Relaxed structures: SrSeO4

In SrSeO4, every Sr atom was replaced by Ca or Ba. Each began in the structure of SrSeO4, and the atoms and the lattice relaxed within its symmetry.

SrSeO4 (I41/amd), relaxed in r2SCAN (our DFT code):
{"group": "I4_1/amd", "origin": 2, "cell": {"a": 7.501, "c": 6.613}, "sites": [["O", "16h", 0, 0.0768, 0.7224], ["Se", "4a", 0, 0.25, 0.875], ["Sr", "4b", 0, 0.25, 0.375]]}

SrSeO4 (I41/amd), relaxed in PBEsol (our DFT code):
{"group": "I4_1/amd", "origin": 2, "cell": {"a": 7.496, "c": 6.576}, "sites": [["O", "16h", 0, 0.0762, 0.7198], ["Se", "4a", 0, 0.25, 0.875], ["Sr", "4b", 0, 0.25, 0.375]]}

SrSeO4 (I41/amd), relaxed in r2SCAN+rVV10 (our DFT code):
{"group": "I4_1/amd", "origin": 2, "cell": {"a": 7.452, "c": 6.595}, "sites": [["O", "16h", 0, 0.0757, 0.7222], ["Se", "4a", 0, 0.25, 0.875], ["Sr", "4b", 0, 0.25, 0.375]]}

SrSeO4 (I41/amd), relaxed in mBEEF (VASP):
{"group": "I4_1/amd", "origin": 2, "cell": {"a": 7.569, "c": 6.675}, "sites": [["O", "16h", 0, 0.0783, 0.7232], ["Se", "4a", 0, 0.25, 0.875], ["Sr", "4b", 0, 0.25, 0.375]]}

CaSeO4 (I41/amd), relaxed in PBEsol (our DFT code):
{"group": "I4_1/amd", "origin": 2, "cell": {"a": 7.225, "c": 6.296}, "sites": [["Ca", "4b", 0, 0.25, 0.375], ["O", "16h", 0, 0.0717, 0.7103], ["Se", "4a", 0, 0.25, 0.875]]}

CaSeO4 (I41/amd), relaxed in r2SCAN+rVV10 (our DFT code):
{"group": "I4_1/amd", "origin": 2, "cell": {"a": 7.175, "c": 6.309}, "sites": [["Ca", "4b", 0, 0.25, 0.375], ["O", "16h", 0, 0.071, 0.7127], ["Se", "4a", 0, 0.25, 0.875]]}

CaSeO4 (I41/amd), relaxed in mBEEF (VASP):
{"group": "I4_1/amd", "origin": 2, "cell": {"a": 7.306, "c": 6.39}, "sites": [["Ca", "4b", 0, 0.25, 0.375], ["O", "16h", 0, 0.0739, 0.7142], ["Se", "4a", 0, 0.25, 0.875]]}

BaSeO4 (I41/amd), relaxed in r2SCAN (our DFT code):
{"group": "I4_1/amd", "origin": 2, "cell": {"a": 7.81, "c": 6.98}, "sites": [["Ba", "4b", 0, 0.25, 0.375], ["O", "16h", 0, 0.082, 0.7323], ["Se", "4a", 0, 0.25, 0.875]]}

BaSeO4 (I41/amd), relaxed in PBEsol (our DFT code):
{"group": "I4_1/amd", "origin": 2, "cell": {"a": 7.785, "c": 6.918}, "sites": [["Ba", "4b", 0, 0.25, 0.375], ["O", "16h", 0, 0.0809, 0.7294], ["Se", "4a", 0, 0.25, 0.875]]}

BaSeO4 (I41/amd), relaxed in r2SCAN+rVV10 (our DFT code):
{"group": "I4_1/amd", "origin": 2, "cell": {"a": 7.751, "c": 6.963}, "sites": [["Ba", "4b", 0, 0.25, 0.375], ["O", "16h", 0, 0.0807, 0.7322], ["Se", "4a", 0, 0.25, 0.875]]}

BaSeO4 (I41/amd), relaxed in mBEEF (VASP):
{"group": "I4_1/amd", "origin": 2, "cell": {"a": 7.855, "c": 7.025}, "sites": [["Ba", "4b", 0, 0.25, 0.375], ["O", "16h", 0, 0.083, 0.7325], ["Se", "4a", 0, 0.25, 0.875]]}

BaSeO4 (I41/amd), held on the lattice of SrSeO4, relaxed in r2SCAN (our DFT code):
{"group": "I4_1/amd", "origin": 2, "cell": {"a": 7.501, "c": 6.613}, "sites": [["Ba", "4b", 0, 0.25, 0.375], ["O", "16h", 0, 0.0746, 0.7298], ["Se", "4a", 0, 0.25, 0.875]]}

BaSeO4 (I41/amd), held on the lattice of SrSeO4, relaxed in PBEsol (our DFT code):
{"group": "I4_1/amd", "origin": 2, "cell": {"a": 7.496, "c": 6.576}, "sites": [["Ba", "4b", 0, 0.25, 0.375], ["O", "16h", 0, 0.0736, 0.7275], ["Se", "4a", 0, 0.25, 0.875]]}

BaSeO4 (I41/amd), held on the lattice of SrSeO4, relaxed in r2SCAN+rVV10 (our DFT code):
{"group": "I4_1/amd", "origin": 2, "cell": {"a": 7.452, "c": 6.595}, "sites": [["Ba", "4b", 0, 0.25, 0.375], ["O", "16h", 0, 0.0736, 0.7297], ["Se", "4a", 0, 0.25, 0.875]]}

BaSeO4 (I41/amd), held on the lattice of SrSeO4, relaxed in mBEEF (VASP):
{"group": "I4_1/amd", "origin": 2, "cell": {"a": 7.569, "c": 6.674}, "sites": [["Ba", "4b", 0, 0.25, 0.375], ["O", "16h", 0, 0.0763, 0.7299], ["Se", "4a", 0, 0.25, 0.875]]}
